Trigonal Ga3Al3As5Bi from first principles

Ga3Al3As5Bi was built from Ga3Al3As5Sb (P3m1; itself made from GaAlAs2 by substitution) by replacing Sb by Bi.

How was it computed?
PBE: plane-wave DFT (VASP), gave the structure
PET-OMat-S: machine-learned potential, relaxed for itself

Computing times, on virtual CPUs of a shared server
Method | k-points | One run
PBE (VASP) | 10×10×2 | 3.7 min on 2 CPUs
HSE06+D3(BJ) (VASP) | 5×5×1 | 9.5 min on 6 CPUs
PET-OMat-S | n/a | under 1 s on 1 CPU
One run is the wall time to compute the 12-atom cell from scratch, at fixed geometry with those k-points, plus any analysis of its bands, orbitals and charges, which differs between methods.

The density of states is a broadened average over interpolated bands, and can be 20% or more from the value at the Fermi level itself.

Where are the atoms?
The crystal is trigonal (P3m1). Its primitive cell in extended XYZ format, in Å:
12
Lattice="2.0685 0 3.5827 2.0685 0 -3.5827 0 20.3649 0" pbc="T T T"
Al 0 0.28 0
Al 2.068 13.415 -1.194
Al 2.068 6.844 1.194
Ga 0 10.135 0
Ga 2.068 3.562 -1.194
Ga 2.068 16.706 1.194
As 0 2.752 0
As 0 12.636 0
As 2.068 15.908 -1.194
As 2.068 6.061 -1.194
As 2.068 9.329 1.194
Bi 2.068 19.47 1.194

What does the calculation predict?
Method | Formation energy (eV/atom) | Volume per atom (Å³) | Bulk modulus (GPa) | Density of states within 0.4 eV of E_F (states/eV per atom)
PBE | −0.295 | 25.15 | n/a | 0.06
PET-OMat-S | −0.280 | 25.17 | 56 | n/a

It has no band gap in PBE.

What is known of its stability?
At 0 K, PET-OMat-S finds no imaginary vibration in a supercell of 48 atoms.